MoTi5N6 (P4/mmm)

MoTi5N6 was modelled from ZrTi5N6 (P4/mmm; itself made from TiN by substitution) by replacing Zr by Mo.

Method
Structure relaxed by r2SCAN in a DFT program. Relaxed separately: the hybrid HSE06 and PBEsol.

Computing times, on virtual CPUs of a shared AMD EPYC server
Method | k-points | One run
r2SCAN | 11×11×3 | 54 s on 1 CPU
PBEsol | 11×11×3 | 33 s on 1 CPU
r2SCAN+SOC | 11×11×3 | 80 s on 1 CPU
HSE06 | 10×10×3 | 35 s on 6 CPUs
One run is the wall time to compute the 12-atom cell from scratch, at fixed geometry with those k-points, plus any analysis of its bands, orbitals and charges, which differs between methods.

A machine-learned potential finds that this structure, once disturbed, distorts and gains at least 18 meV per atom. HSE06 tends to make a metal's bands too wide and its moments too large, so a GGA is often nearer to measurement. The density of states is a broadened average over interpolated bands, and can be 20% or more from the value at the Fermi level itself.

Properties
Property | Method and value
Formation energy (eV/atom) | r2SCAN gives −1.654, HSE06 gives −1.540, PBEsol gives −1.652
Volume per atom (Å³) | r2SCAN gives 9.59, HSE06 gives 9.41, PBEsol gives 9.39
Bulk modulus (GPa) | PBEsol gives 311
Density of states within 0.4 eV of E_F (states/eV per atom) | r2SCAN gives 0.47, HSE06 gives 0.37, PBEsol gives 0.47
Shear modulus (GPa) | PBEsol gives 175
Debye temperature from elasticity (K) | PBEsol gives 836

It has no band gap in r2SCAN, and the states at the Fermi level are mainly Ti d and Mo d. It has none in HSE06 either.

Stability
At 0 K, PBEsol finds no imaginary vibration at the zone centre, though the machine-learned potential PET-OMat-S finds it unstable, with imaginary vibration at the zone centre (down to 107i cm⁻¹).

Structure
data_MoTi5N6
_symmetry_space_group_name_H-M 'P4/mmm'
_symmetry_Int_Tables_number 123
_cell_length_a 3.006
_cell_length_b 3.006
_cell_length_c 12.734
_cell_angle_alpha 90
_cell_angle_beta 90
_cell_angle_gamma 90
loop_
_atom_site_label
_atom_site_fract_x
_atom_site_fract_y
_atom_site_fract_z
N1 0 0 0.1706
N2 0.5 0.5 0.3332
N3 0 0 0.5
N4 0.5 0.5 0
Ti1 0.5 0.5 0.1659
Ti2 0 0 0.3357
Ti3 0.5 0.5 0.5
Mo1 0 0 0